Relaxed structures: PbTe

One point defect at a time was put into PbTe: Te vacancy; Pb interstitial; Te interstitial. The perfect cell has 32 atoms. Its lattice was held, and the atoms relaxed.

A neutral Te vacancy in PbTe (Fm-3m), 32-atom cell, relaxed in r2SCAN (VASP):
{"group": "R3m", "cell": {"a": 18.486, "c": 11.32}, "sites": [["Pb", "3a", 0, 0, 0.4905], ["Pb", "9b", 0.0884, 0.1768, 0.1738], ["Pb", "9b", 0.1336, 0.0668, 0.8397], ["Pb", "9b", 0.1669, 0.3338, 0.8269], ["Pb", "18c", 0.0823, 0.4105, 0.1628], ["Te", "9b", 0.0032, 0.5016, 0.0007], ["Te", "9b", 0.0826, 0.1653, 0.6671], ["Te", "9b", 0.1677, 0.0838, 0.3343], ["Te", "18c", 0.0845, 0.4175, 0.6662]]}

A neutral Pb interstitial in PbTe (Fm-3m), 32-atom cell, relaxed in r2SCAN (VASP):
{"group": "I-43m", "cell": {"a": 13.072}, "sites": [["Pb", "2a", 0, 0, 0], ["Pb", "8c", 0.1407, 0.1407, 0.8593], ["Pb", "24g", 0.1244, 0.3734, 0.6266], ["Te", "8c", 0.1389, 0.1389, 0.1389], ["Te", "24g", 0.1226, 0.1226, 0.6253]]}

A neutral Te interstitial in PbTe (Fm-3m), 32-atom cell, relaxed in r2SCAN (VASP):
33
Lattice="-6.5358 -6.5358 -6.5358 -6.5358 -6.5358 6.5358 -6.5358 6.5358 -6.5358" pbc="T T T"
Pb -9.652 -0.15 -9.576
Te -13.054 -3.252 -6.536
Pb -9.736 -3.267 -6.469
Te -6.589 -3.212 -6.543
Pb -6.537 -0.065 -6.47
Te -9.805 0 -6.537
Te -6.55 3.254 -6.536
Pb -12.844 -6.388 -6.388
Te -17.112 -5.761 -5.761
Pb -9.953 0.151 -3.497
Te -13.054 -6.536 -3.252
Pb -9.736 -6.469 -3.267
Pb -13.075 -3.269 -3.269
Te -9.813 -3.323 -3.323
Pb -6.539 -3.269 -3.269
Pb -3.332 -0.067 -3.267
Te -6.479 0.007 -3.323
Pb -6.54 3.267 -3.269
Te -3.271 3.251 -3.25
Te -6.589 -6.543 -3.212
Te -3.262 -3.214 -3.214
Te -9.028 -0.777 -0.777
Pb -9.652 -9.576 -0.15
Pb -6.537 -6.47 -0.065
Pb -3.332 -3.267 -0.067
Pb -0.228 -0.146 -0.146
Te -9.805 -6.537 0
Te -6.479 -3.323 0.007
Te -3.268 0 0
Pb -9.953 -3.497 0.151
Te -6.55 -6.536 3.254
Pb -6.54 -3.269 3.267
Te -3.271 -3.25 3.251
